Relaxed structures: CaGa2As2O7

The amount of S in CaGa2As2O7 was varied, by putting it in place of one O atom (2-fold site) in cells of 36 and 12 atoms. In each cell the atoms and the lattice relaxed.

CaGa2As2O7 (R32), relaxed in r2SCAN+D3(BJ):
{"group": "R32", "cell": {"a": 5.158, "c": 23.422}, "sites": [["As", "6c", 0, 0, 0.2312], ["Ca", "3a", 0, 0, 0], ["Ga", "6c", 0, 0, 0.4246], ["O", "3b", 0, 0, 0.5], ["O", "18f", 0.0239, 0.3818, 0.937]]}

CaGa2As2O7 (R32), relaxed in HISS:
{"group": "R32", "cell": {"a": 5.162, "c": 23.533}, "sites": [["As", "6c", 0, 0, 0.2322], ["Ca", "3a", 0, 0, 0], ["Ga", "6c", 0, 0, 0.4253], ["O", "3b", 0, 0, 0.5], ["O", "18f", 0.0229, 0.3864, 0.9366]]}

S substituting for O (2-fold site) in CaGa2As2O7 (R32), 4.76% S, relaxed in HSE06:
36
Lattice="2.535 -1.4636 -8.1283 -0.0062 -8.9921 0.0384 -7.7781 4.4907 -0.0767" pbc="T T T"
O -3.77 0.227 -6.909
O -3.26 -5.826 -6.78
O -0.881 -7.675 -6.689
O 1.889 -5.907 -6.63
O -1.1 -4.288 -6.572
O -3.535 -3.18 -6.605
O 1.596 -3.194 -6.634
O 1.514 -8.864 -6.476
O -0.749 -1.33 -6.502
Ga -2.64 -7.454 -6.183
Ga -5.246 -2.965 -5.878
As -5.239 0.033 -5.873
As -2.664 -4.476 -5.759
Ga -0.064 -2.923 -5.835
As -0.07 -8.901 -5.646
O -0.023 -2.967 -4.064
O -5.169 -2.898 -4.103
S -2.906 1.021 -4.103
As -5.139 -5.975 -2.482
As -0.01 -6.008 -2.369
Ga -5.188 -2.998 -2.327
Ga 0.035 -2.98 -2.294
As -2.595 -1.494 -2.332
Ga -2.601 -7.477 -1.945
O -5.899 -4.584 -1.652
O -6.021 1.714 -1.703
O -0.629 -4.56 -1.556
O -6.229 -1.624 -1.6
O -3.525 -2.781 -1.498
O -1.029 -1.679 -1.494
O -3.671 -6.064 -1.44
O -0.88 -7.2 -1.349
O -3.162 -0.125 -1.296
Ca -2.548 -4.413 0
Ca -5.218 -0.056 -0.038
Ca -0.011 -0.02 0

S substituting for O (2-fold site) in CaGa2As2O7 (R32), 4.76% S, relaxed in PBEsol:
36
Lattice="2.5081 -1.4481 -8.0614 -0.0032 -8.9624 0.0508 -7.7568 4.4784 -0.1016" pbc="T T T"
O -3.778 0.229 -6.894
O -3.297 -5.792 -6.742
O -0.885 -7.608 -6.635
O 1.832 -5.879 -6.58
O -3.537 -3.133 -6.584
O 1.58 -3.14 -6.597
O -1.105 -4.279 -6.54
O -0.817 -1.305 -6.45
O 1.5 -8.854 -6.408
Ga -2.656 -7.415 -6.138
Ga -5.255 -2.941 -5.858
Ga -0.088 -2.894 -5.805
As -5.254 0.053 -5.827
As -2.679 -4.44 -5.705
As -0.101 -8.853 -5.562
O -5.131 -2.826 -4.081
S -2.944 0.961 -4.081
O -0.038 -2.962 -4.031
As -5.108 -5.961 -2.499
As 0.003 -5.988 -2.356
Ga -5.169 -2.991 -2.305
Ga 0.046 -2.971 -2.256
As -2.576 -1.493 -2.336
Ga -2.586 -7.456 -1.923
O -5.91 -4.576 -1.653
O -5.971 1.67 -1.712
O -6.194 -1.599 -1.578
O -0.645 -4.544 -1.522
O -3.499 -2.801 -1.481
O -1.001 -1.65 -1.464
O -3.638 -6.019 -1.426
O -0.86 -7.2 -1.32
O -3.162 -0.127 -1.269
Ca -5.197 -0.045 -0.051
Ca -2.54 -4.399 0
Ca -0.01 -0.018 0

S substituting for O (2-fold site) in CaGa2As2O7 (R32), 4.76% S, relaxed in r2SCAN:
36
Lattice="2.5323 -1.462 -8.0851 -0.005 -8.9708 0.0364 -7.7614 4.4811 -0.0728" pbc="T T T"
O -3.761 0.224 -6.882
O -3.254 -5.811 -6.757
O -0.863 -7.653 -6.66
O 1.882 -5.901 -6.609
O -3.517 -3.165 -6.574
O 1.594 -3.183 -6.61
O -1.087 -4.292 -6.537
O -0.766 -1.326 -6.468
O 1.524 -8.867 -6.444
Ga -2.627 -7.438 -6.164
Ga -5.23 -2.964 -5.854
Ga -0.064 -2.915 -5.812
As -5.231 0.029 -5.831
As -2.654 -4.469 -5.715
As -0.063 -8.885 -5.601
O -5.151 -2.883 -4.079
S -2.886 1.039 -4.079
O -0.012 -2.945 -4.043
As -5.131 -5.959 -2.484
As -0.011 -5.995 -2.37
Ga -5.181 -2.992 -2.304
Ga 0.04 -2.975 -2.273
As -2.589 -1.496 -2.327
Ga -2.596 -7.456 -1.921
O -5.994 1.693 -1.69
O -5.908 -4.576 -1.641
O -6.212 -1.609 -1.584
O -0.641 -4.55 -1.548
O -3.519 -2.783 -1.477
O -1.022 -1.673 -1.475
O -3.664 -6.036 -1.425
O -0.873 -7.185 -1.328
O -3.155 -0.126 -1.276
Ca -2.541 -4.402 0
Ca -5.204 -0.052 -0.036
Ca -0.013 -0.023 0

S substituting for O (2-fold site) in CaGa2As2O7 (R32), 4.76% S, relaxed in r2SCAN+D3(BJ):
36
Lattice="2.5193 -1.4545 -8.0259 -0.003 -8.9409 0.0397 -7.7386 4.4679 -0.0793" pbc="T T T"
O -3.759 0.224 -6.844
O -3.254 -5.785 -6.709
O -0.855 -7.618 -6.608
O 1.868 -5.879 -6.565
O 1.586 -3.167 -6.568
O -1.086 -4.285 -6.483
O -3.504 -3.149 -6.53
O 1.515 -8.848 -6.388
O -0.786 -1.311 -6.417
Ga -2.621 -7.411 -6.129
Ga -5.219 -2.953 -5.823
Ga -0.071 -2.898 -5.779
As -5.224 0.034 -5.787
As -2.652 -4.451 -5.661
As -0.069 -8.851 -5.542
O -5.128 -2.856 -4.053
S -2.884 1.031 -4.053
O -0.002 -2.913 -4.013
As -5.111 -5.94 -2.484
As -0.01 -5.977 -2.365
Ga -5.167 -2.983 -2.282
As -2.578 -1.494 -2.318
Ga 0.045 -2.965 -2.247
Ga -2.588 -7.43 -1.897
O -5.962 1.677 -1.688
O -5.901 -4.566 -1.638
O -6.195 -1.596 -1.576
O -0.649 -4.538 -1.543
O -3.506 -2.776 -1.461
O -1.017 -1.664 -1.458
O -3.651 -6.004 -1.418
O -0.864 -7.165 -1.317
O -3.146 -0.13 -1.261
Ca -2.532 -4.385 0
Ca -5.188 -0.05 -0.04
Ca -0.013 -0.023 0

S substituting for O (2-fold site) in CaGa2As2O7 (R32), 4.76% S, relaxed in HISS:
36
Lattice="2.5301 -1.4608 -8.0679 -0.007 -8.9522 0.0337 -7.7424 4.4701 -0.0675" pbc="T T T"
O -3.748 0.222 -6.839
O -3.231 -5.804 -6.724
O -0.87 -7.657 -6.639
O 1.896 -5.883 -6.574
O 1.596 -3.195 -6.575
O -1.092 -4.272 -6.514
O -3.513 -3.178 -6.543
O -0.728 -1.33 -6.451
O 1.511 -8.825 -6.431
Ga -2.618 -7.427 -6.15
Ga -5.214 -2.959 -5.834
Ga -0.056 -2.917 -5.794
As -5.205 0.025 -5.815
As -2.644 -4.465 -5.709
As -0.059 -8.87 -5.607
O -5.154 -2.909 -4.068
S -2.858 1.068 -4.068
O -0.019 -2.954 -4.034
As -5.122 -5.947 -2.461
As -0.015 -5.983 -2.359
Ga -5.168 -2.986 -2.302
Ga 0.032 -2.968 -2.274
As -2.588 -1.486 -2.321
Ga -2.593 -7.441 -1.918
O -6 1.714 -1.684
O -5.867 -4.565 -1.637
O -0.623 -4.543 -1.554
O -6.208 -1.622 -1.592
O -3.513 -2.76 -1.494
O -1.035 -1.675 -1.493
O -3.666 -6.043 -1.429
O -0.881 -7.161 -1.344
O -3.147 -0.125 -1.297
Ca -2.535 -4.391 0
Ca -5.196 -0.06 -0.034
Ca -0.012 -0.021 0

S substituting for O (2-fold site) in CaGa2As2O7 (R32), 14.3% S, relaxed in HSE06:
12
Lattice="-2.6035 4.5 0.0763 2.6035 4.5 0.0763 -2.6035 -1.6463 -8.6837" pbc="T T T"
Ca -0.059 2.859 -8.595
O -0.972 1.037 -7.188
O -3.327 2.895 -7.087
O -1.111 4.44 -7.036
Ga -2.662 1.299 -6.426
As -2.678 4.298 -6.173
S -2.043 1.432 -4.291
As -0.075 3.067 -2.333
Ga -0.059 6.065 -2.081
O -0.972 1.827 -1.394
O -0.724 4.469 -1.42
O -1.111 7.424 -1.394

S substituting for O (2-fold site) in CaGa2As2O7 (R32), 14.3% S, relaxed in PBEsol:
12
Lattice="-2.5923 4.4899 0.1182 2.5923 4.4899 0.1182 -2.5923 -1.7247 -8.5972" pbc="T T T"
Ca -0.07 2.771 -8.467
O -0.966 0.943 -7.128
O -3.352 2.78 -6.985
O -1.091 4.291 -6.883
Ga -2.652 1.191 -6.335
As -2.686 4.174 -6.033
S -1.94 1.388 -4.227
As -0.094 3.092 -2.304
Ga -0.059 6.075 -2.001
O -0.759 4.486 -1.351
O -0.966 1.833 -1.326
O -1.091 7.465 -1.335

S substituting for O (2-fold site) in CaGa2As2O7 (R32), 14.3% S, relaxed in r2SCAN:
12
Lattice="-2.5962 4.4944 0.0768 2.5962 4.4944 0.0768 -2.5962 -1.6456 -8.6593" pbc="T T T"
Ca -0.058 2.854 -8.57
O -0.965 1.037 -7.179
O -3.325 2.886 -7.076
O -1.099 4.42 -7.025
Ga -2.655 1.293 -6.415
As -2.668 4.288 -6.151
S -2.054 1.43 -4.279
As -0.072 3.067 -2.33
Ga -0.059 6.062 -2.066
O -0.965 1.823 -1.378
O -0.729 4.468 -1.405
O -1.099 7.429 -1.379

S substituting for O (2-fold site) in CaGa2As2O7 (R32), 14.3% S, relaxed in r2SCAN+D3(BJ):
12
Lattice="-2.5843 4.4852 0.0961 2.5843 4.4852 0.0961 -2.5843 -1.6804 -8.5972" pbc="T T T"
Ca -0.063 2.81 -8.489
O -0.958 0.984 -7.129
O -3.319 2.832 -7.008
O -1.091 4.348 -6.933
Ga -2.643 1.241 -6.36
As -2.663 4.224 -6.071
S -2.019 1.408 -4.238
As -0.079 3.077 -2.309
Ga -0.058 6.06 -2.021
O -0.735 4.469 -1.373
O -1.091 7.438 -1.352
O -0.958 1.831 -1.348

S substituting for O (2-fold site) in CaGa2As2O7 (R32), 14.3% S, relaxed in HISS:
12
Lattice="-2.5923 4.4804 0.0659 2.5923 4.4804 0.0659 -2.5923 -1.6201 -8.6221" pbc="T T T"
Ca -0.054 2.866 -8.544
O -0.965 1.05 -7.132
O -3.3 2.908 -7.04
O -1.109 4.45 -7
Ga -2.649 1.316 -6.395
As -2.66 4.304 -6.14
S -2.08 1.436 -4.266
As -0.068 3.048 -2.326
Ga -0.056 6.035 -2.071
O -0.965 1.822 -1.4
O -0.708 4.443 -1.426
O -1.109 7.382 -1.4
